Relaxed structures: Nb3Mo2Ru

In Nb3Mo2Ru, every Ru atom was replaced by Co, Cu or Rh. Each began in the structure of Nb3Mo2Ru, and the atoms and the lattice relaxed within its symmetry.

Nb3Mo2Co (Cmmm), spin-polarized, relaxed in PBEsol (Quantum ESPRESSO):
{"group": "Cmmm", "cell": {"a": 4.464, "b": 13.404, "c": 6.229}, "sites": [["Co", "4j", 0, 0.1659, 0.5], ["Mo", "2b", 0, 0.5, 0], ["Mo", "2c", 0, 0.5, 0.5], ["Mo", "4i", 0, 0.1676, 0], ["Nb", "4k", 0, 0, 0.2509], ["Nb", "8n", 0, 0.3321, 0.2528]]}

Nb3Mo2Cu (Cmmm), relaxed in PBEsol (Quantum ESPRESSO):
{"group": "Cmmm", "cell": {"a": 4.524, "b": 13.543, "c": 6.206}, "sites": [["Cu", "4j", 0, 0.1644, 0.5], ["Mo", "2b", 0, 0.5, 0], ["Mo", "2c", 0, 0.5, 0.5], ["Mo", "4i", 0, 0.1676, 0], ["Nb", "4k", 0, 0, 0.2469], ["Nb", "8n", 0, 0.3328, 0.2486]]}

Nb3Mo2Rh (Cmmm), relaxed in PBEsol (Quantum ESPRESSO):
{"group": "Cmmm", "cell": {"a": 4.502, "b": 13.508, "c": 6.33}, "sites": [["Mo", "2b", 0, 0.5, 0], ["Mo", "2c", 0, 0.5, 0.5], ["Mo", "4i", 0, 0.1674, 0], ["Nb", "4k", 0, 0, 0.2472], ["Nb", "8n", 0, 0.3348, 0.2449], ["Rh", "4j", 0, 0.1673, 0.5]]}
